Relaxed structures: YAgSe2

Films of YAgSe2 with (001) faces were cut to different thicknesses. Each has the bulk's composition, and bare surfaces. Indices refer to the conventional cell of the ordered crystal (P-421m). The in-plane lattice was held at the bulk's, and all atoms relaxed.

YAgSe2 (P-421m), relaxed in HSE06 (VASP):
{"group": "P-42_1m", "cell": {"a": 6.777, "c": 4.279}, "sites": [["Ag", "2a", 0, 0, 0], ["Se", "4e", 0.2011, 0.7011, 0.2748], ["Y", "2c", 0, 0.5, 0.7824]]}

The (001) surface of YAgSe2 (P-421m), 4.3 Å film, relaxed in HSE06 (VASP):
8
Lattice="6.7773 0 0 0 6.7773 0 0 0 15.473" pbc="T T F"
Se 1.694 1.694 6.387
Se 5.083 5.083 6.387
Ag 0 0 7.737
Y 3.389 0 7.737
Y 0 3.389 7.737
Ag 3.389 3.389 7.737
Se 5.083 1.694 9.086
Se 1.694 5.083 9.086

The (001) surface of YAgSe2 (P-421m), 4.3 Å film, relaxed in PBEsol (Quantum ESPRESSO):
8
Lattice="6.6202 0 0 0 6.6202 0 0 0 15.473" pbc="T T F"
Se 1.655 1.655 6.343
Se 4.965 4.965 6.343
Ag 0 0 7.737
Y 3.31 0 7.736
Y 0 3.31 7.737
Ag 3.31 3.31 7.737
Se 4.965 1.655 9.13
Se 1.655 4.965 9.13

The (001) surface of YAgSe2 (P-421m), 4.3 Å film, relaxed in r2SCAN (VASP):
8
Lattice="6.7769 0 0 0 6.7769 0 0 0 15.473" pbc="T T F"
Se 1.694 1.694 6.378
Se 5.083 5.083 6.378
Ag 0 0 7.737
Y 3.388 0 7.737
Y 0 3.388 7.737
Ag 3.388 3.388 7.737
Se 5.083 1.694 9.095
Se 1.694 5.083 9.095

The (001) surface of YAgSe2 (P-421m), 8.6 Å film, relaxed in HSE06 (VASP):
16
Lattice="6.7773 0 0 0 6.7773 0 0 0 19.7532" pbc="T T F"
Se 1.884 1.505 6.471
Se 4.894 5.272 6.471
Y 0 3.389 7.301
Ag 0 0 7.715
Ag 3.389 3.389 7.715
Y 3.389 0 8.328
Se 5.331 1.943 9.061
Se 1.446 4.835 9.061
Se 1.943 1.446 10.693
Se 4.835 5.331 10.693
Y 0 3.389 11.426
Ag 0 0 12.038
Ag 3.389 3.389 12.038
Y 3.389 0 12.453
Se 5.272 1.884 13.282
Se 1.505 4.894 13.282

The (001) surface of YAgSe2 (P-421m), 8.6 Å film, relaxed in PBEsol (Quantum ESPRESSO):
16
Lattice="6.6202 0 0 0 6.6202 0 0 0 19.7532" pbc="T T F"
Se 1.845 1.465 6.435
Se 4.775 5.155 6.435
Y 0 3.31 7.328
Ag 0 0 7.743
Ag 3.31 3.31 7.743
Y 3.31 0 8.304
Se 5.201 1.891 9.111
Se 1.419 4.729 9.111
Se 1.891 1.419 10.642
Se 4.729 5.201 10.642
Y 0 3.31 11.449
Ag 0 0 12.01
Ag 3.31 3.31 12.01
Y 3.31 0 12.425
Se 5.155 1.845 13.318
Se 1.465 4.775 13.318

The (001) surface of YAgSe2 (P-421m), 8.6 Å film, relaxed in r2SCAN (VASP):
16
Lattice="6.7769 0 0 0 6.7769 0 0 0 19.7532" pbc="T T F"
Se 1.889 1.499 6.465
Se 4.888 5.278 6.465
Y 0 3.388 7.281
Ag 0 0 7.721
Ag 3.388 3.388 7.721
Y 3.388 0 8.333
Se 5.335 1.947 9.059
Se 1.442 4.83 9.059
Se 1.947 1.442 10.694
Se 4.83 5.335 10.694
Y 0 3.388 11.42
Ag 0 0 12.032
Ag 3.388 3.388 12.032
Y 3.388 0 12.472
Se 5.278 1.889 13.288
Se 1.499 4.888 13.288

The (001) surface of YAgSe2 (P-421m), 12.8 Å film, relaxed in HSE06 (VASP):
24
Lattice="6.7773 0 0 0 6.7773 0 0 0 24.0333" pbc="T T F"
Se 1.904 1.484 6.494
Se 4.873 5.293 6.494
Y 0 3.389 7.239
Ag 0 0 7.7
Ag 3.389 3.389 7.7
Y 3.389 0 8.437
Se 5.353 1.965 9.038
Se 1.424 4.812 9.038
Se 2.008 1.381 10.779
Se 4.769 5.396 10.779
Y 0 3.389 11.246
Ag 0 0 12.017
Ag 3.389 3.389 12.017
Y 3.389 0 12.787
Se 5.396 2.008 13.255
Se 1.381 4.769 13.255
Se 1.965 1.424 14.995
Se 4.812 5.353 14.995
Y 0 3.389 15.597
Ag 0 0 16.333
Ag 3.389 3.389 16.333
Y 3.389 0 16.795
Se 5.293 1.904 17.539
Se 1.484 4.873 17.539

The (001) surface of YAgSe2 (P-421m), 12.8 Å film, relaxed in PBEsol (Quantum ESPRESSO):
24
Lattice="6.6202 0 0 0 6.6202 0 0 0 24.0333" pbc="T T F"
Se 1.863 1.447 6.449
Se 4.757 5.173 6.449
Y 0 3.31 7.277
Ag 0 0 7.73
Ag 3.31 3.31 7.73
Y 3.31 0 8.379
Se 5.217 1.907 9.089
Se 1.403 4.713 9.089
Se 1.948 1.362 10.729
Se 4.672 5.258 10.729
Y 0 3.31 11.301
Ag 0 0 12.017
Ag 3.31 3.31 12.017
Y 3.31 0 12.733
Se 5.258 1.948 13.305
Se 1.362 4.672 13.305
Se 1.907 1.403 14.944
Se 4.713 5.217 14.944
Y 0 3.31 15.654
Ag 0 0 16.304
Ag 3.31 3.31 16.304
Y 3.31 0 16.756
Se 5.173 1.863 17.585
Se 1.447 4.757 17.585

The (001) surface of YAgSe2 (P-421m), 12.8 Å film, relaxed in r2SCAN (VASP):
24
Lattice="6.7769 0 0 0 6.7769 0 0 0 24.0333" pbc="T T F"
Se 1.909 1.48 6.48
Se 4.868 5.297 6.48
Y 0 3.388 7.217
Ag 0 0 7.697
Ag 3.388 3.388 7.697
Y 3.388 0 8.429
Se 5.354 1.966 9.03
Se 1.422 4.811 9.03
Se 2.007 1.381 10.776
Se 4.77 5.396 10.776
Y 0 3.388 11.241
Ag 0 0 12.017
Ag 3.388 3.388 12.017
Y 3.388 0 12.793
Se 5.396 2.007 13.258
Se 1.381 4.77 13.258
Se 1.966 1.422 15.003
Se 4.811 5.354 15.003
Y 0 3.388 15.604
Ag 0 0 16.337
Ag 3.388 3.388 16.337
Y 3.388 0 16.817
Se 5.297 1.909 17.554
Se 1.48 4.868 17.554
